TmFe12B6 (R-3m)

The starting structure is that of GdCo12B6 (R-3m), with Gd replaced by Tm, and Co replaced by Fe.

VASP relaxed the atoms and the lattice in PBE, with PBE PAW potentials (B, Fe_pv, Tm_3), a 520 eV cutoff, Gaussian smearing of 0.1 eV and 5×5×5 k-points along the computed cell's own vectors. The spins are collinear and spin–orbit coupling is left out, so no moment has an orbital part. An atom's moment is the part within a sphere round it, so the atoms' moments needn't add up to the cell's. In a test, such moments on V to Ni lay typically 0.2 to 0.4 μB from measured ordered moments. In a test, a search of spin orders like the one below ended with antiparallel spins for three in four known antiferromagnets, and with parallel ones for seven in eight ferromagnets.

Computing times, on virtual CPUs of a shared Intel Xeon server
Method | k-points | Work | Runs | Total CPU time
PBE (VASP) | 5×5×5 | 1 cell of 19 atoms, relaxed | 4 | 3.9 h
A total includes any relaxation, mostly from another method's geometry, and further runs for band edges, spin states, other properties or references, whose cells and meshes can differ.

The 4f electrons of Tm are frozen in the core, as in Tm³⁺, so no computed moment includes theirs. By Hund's rules the free ion has 7 μB, from spin and orbit together, and a crystal's field can lower that. The PBE formation energy is against the pure elements, each relaxed by the same method, and has no fitted corrections. In a test on known compounds, such values lay typically 0.05 eV per atom from measured enthalpies, and over 0.18 in one case of ten. It doesn't show whether the crystal is stable against other compounds.

The crystal is trigonal, R-3m (No. 166, hexagonal axes), with a = 9.525 Å, c = 7.393 Å. These and the sites are of the conventional cell, and the computed one has 19 atoms.

Element | Site | Position | Spin moment in PBE, without the 4f electrons of Tm (μB)
B | 18h | 0.1788, 0.3577, 0.0547 | −0.12
Fe | 18g | 0, 0.3713, 1/2 | 1.22
Fe | 18h | 0.0886, 0.1772, 0.3625 | 2.12
Tm | 3a | 0, 0, 0 | −0.22

Net spin moment of the 19-atom cell, without the 4f electrons of Tm: PBE gives 18.84 μB
Formation energy: PBE gives −0.290 eV/atom
Volume: PBE gives 10.19 Å³ per atom

In PBE the state given has parallel spins, and no gap or one of under 0.1 eV. Its spins started with sizes of 3 μB on Fe. The crystal was first relaxed from a start with parallel spins, and two other patterns of signs were then tried at that geometry. The first state is the one given. The nearest other had antiparallel spins that don't cancel, with a net moment of 0.81 μB for this cell, and lay 69 meV per atom of Fe above it. An order that wasn't tried may lie lower. The relaxation kept the symmetry of the atoms and their starting spins. Any distortions of under 0.02 Å were then averaged out.